Trigonal CrCdO2 from first principles

This crystal was modelled from MoZnO2 (R-3m) by replacing Mo by Cr, then replacing Zn by Cd.

Method
r2SCAN: meta-GGA DFT (VASP), gave the structure
PBEsol: plane-wave DFT (VASP), relaxed for itself
RPA@r2SCAN: random-phase approximation (VASP), at the r2SCAN geometry

Computing times, on virtual CPUs of a shared AMD EPYC server
Method | k-points | One run
r2SCAN (VASP) | 15×15×15 | not given
r2SCAN (GPAW) | 15×15×15 | 59 min on 8 CPUs
PBEsol (VASP) | 15×15×15 | not given
TM (VASP) | 15×15×15 | not given
RPA@r2SCAN (VASP) | n/a | not given
PBEsol+DMFT (w2dynamics) | 16×16×16 | not given
One run is the wall time to compute the 4-atom cell from scratch, at fixed geometry with those k-points, plus any analysis of its bands, orbitals and charges, which differs between methods. The RPA's time for a cell covers about twenty starts of its program, on the primitive cell and several k-meshes, which count as one run. DMFT's k-points and times are for primitive cells, which can have fewer atoms, and one run covers its bands and all the iterations of its loop.

r2SCAN often misses the gap of magnetic compounds like this one. The RPA's numerical error is about 5 meV per atom in a crystal with a clear gap and 15 in one without (40 in a magnetic metal), or at times three times that, so it doesn't resolve smaller differences. Its formation energies count from magnetic elements whose own energies can be 0.1 to 0.2 eV per atom off. The Fermi velocity is from interpolated bands, which at times puts it 10 to 20% too low. The density of states is a broadened average over interpolated bands, and can be 20% or more from the value at the Fermi level itself. Bulk CrCdO2 was computed with parallel spins. At its relaxed geometry under PBEsol, one antiparallel start ends about 60 meV per magnetic atom higher, and no other order was tried.

Properties
Property | r2SCAN | PBEsol | RPA@r2SCAN
Formation energy (eV/atom) | −1.727 | −1.501 | −1.605
Spin moment per atom (μB) | 0.63 | 0.62 | n/a
Volume per atom (Å³) | 12.76 | 12.63 | n/a
Density of states at E_F (states/eV per atom) | 0.35 | 0.51 | n/a
Mean Fermi velocity (10⁵ m/s) | 3.8 | 2.7 | n/a

It has no band gap in r2SCAN, and the states at the Fermi level are mainly Cr d and O p. Dynamical mean-field theory (PBEsol+DMFT in w2dynamics; U = 5.7 eV and J = 0.7 eV on Cr d; a static U of 8 eV on O p) describes the paramagnet at 600 K. Such results depend on U and J, and some true Mott insulators stay metals. The paramagnet is a bad metal with frozen moments, and no quasiparticles at the Fermi level. It has unscreened d moments of up to 2.9 μB.

Stability
At 0 K, the machine-learned potential PET-OMat-S finds no imaginary vibration in a supercell of 16 atoms.

Structure
The crystal is trigonal (R-3m). Its primitive cell in extended XYZ format, in Å:
4
Lattice="1.4767 2.5577 0 -1.4767 2.5577 0 0 -1.7051 6.7585" pbc="T T T"
O 0 0 2.389
O 0 3.41 4.37
Cd 0 0 0
Cr 0 1.705 3.379